NbMo2Pt (P4/mmm)

This crystal was modelled from NbRu2Pt (P4/mmm) by replacing Ru by Mo.

Our DFT code relaxed the cell in r2SCAN, with our DFT code's soft PAW datasets, plane waves to 500 eV, Gaussian smearing of 0.1 eV. A copy was also relaxed with PBEsol (our DFT code).

Computing times, on virtual CPUs of a shared AMD EPYC server
Method | k-points | One run
r2SCAN (our DFT code) | 10×10×10 | 38 s on 1 CPU
PBEsol (our DFT code) | 10×10×10 | 16 s on 1 CPU
TM (VASP) | 10×10×10 | not given
LAK (VASP) | 10×10×10 | not given
HSE06 (our DFT code) | 8×8×8 | 44 s on 4 CPUs
One run is the wall time to compute the 4-atom cell from scratch, at fixed geometry with those k-points, plus any analysis of its bands, orbitals and charges, which differs between methods.

A machine-learned potential finds that this structure, once disturbed, distorts and gains at least 6 meV per atom. The plasma energy is the unscreened one, from the bands' slopes on the Fermi surface, which was sampled on a fine grid of its own, and not on the k-mesh. It is not the plasmon's energy, which is shifted by transitions between bands. Among metals that have been measured, Drude fits to optical data mostly come within 10% of such values for simple and noble metals. They are up to about 40% lower for transition metals and their compounds, and lower still for strongly correlated ones. The mean over directions is a root mean square. Spin-orbit coupling can matter with Pt: in tests on metals with 5d elements, it lowered the plasma energy by 5% typically and 17% at most. The product ρλ of resistivity and mean free path follows from the Fermi surface alone, which was sampled on a fine grid of its own, and not on the k-mesh. It assumes one mean free path λ for all electrons, and gives neither ρ nor λ by itself. The smaller it is, the less resistivity a thin film's or wire's surfaces add. As a guide to real films it is rough: among metals that have been measured, fits to resistivity against thickness match it for some, and are larger for most, at times tenfold. The mean over directions is a harmonic one. Spin-orbit coupling can matter with Pt: in tests on W and Pt, it raised ρλ by 10 to 25%.

The crystal is tetragonal (P4/mmm). Its primitive cell in JSON:
{"lattice_angstrom": [[3.8902, 0.0, 0.0], [0.0, 3.8902, 0.0], [0.0, 0.0, 4.2312]], "species": ["Nb", "Mo", "Mo", "Pt"], "fractional": [[0.0, 0.0, 0.0], [0.0, 0.5, 0.5], [0.5, 0.0, 0.5], [0.5, 0.5, 0.0]]}

Property | Method and value
Formation energy (eV/atom) | r2SCAN gives −0.162, PBEsol gives −0.167
Volume per atom (Å³) | r2SCAN gives 16.01, PBEsol gives 15.67
Drude plasma energy (mean over directions), in eV | r2SCAN gives 7.13, PBEsol gives 7.40
Resistivity times mean free path, ρλ (mean over directions), in 10⁻¹⁶ Ω m² | r2SCAN gives 5.89, PBEsol gives 5.45

It has no band gap in r2SCAN, and the states at the Fermi level are mainly Mo d and Nb d. It has none in HSE06 either.

At 0 K, PBEsol finds no imaginary vibration at the zone centre, though the machine-learned potential PET-MAD-S 1.6 finds it unstable against strain.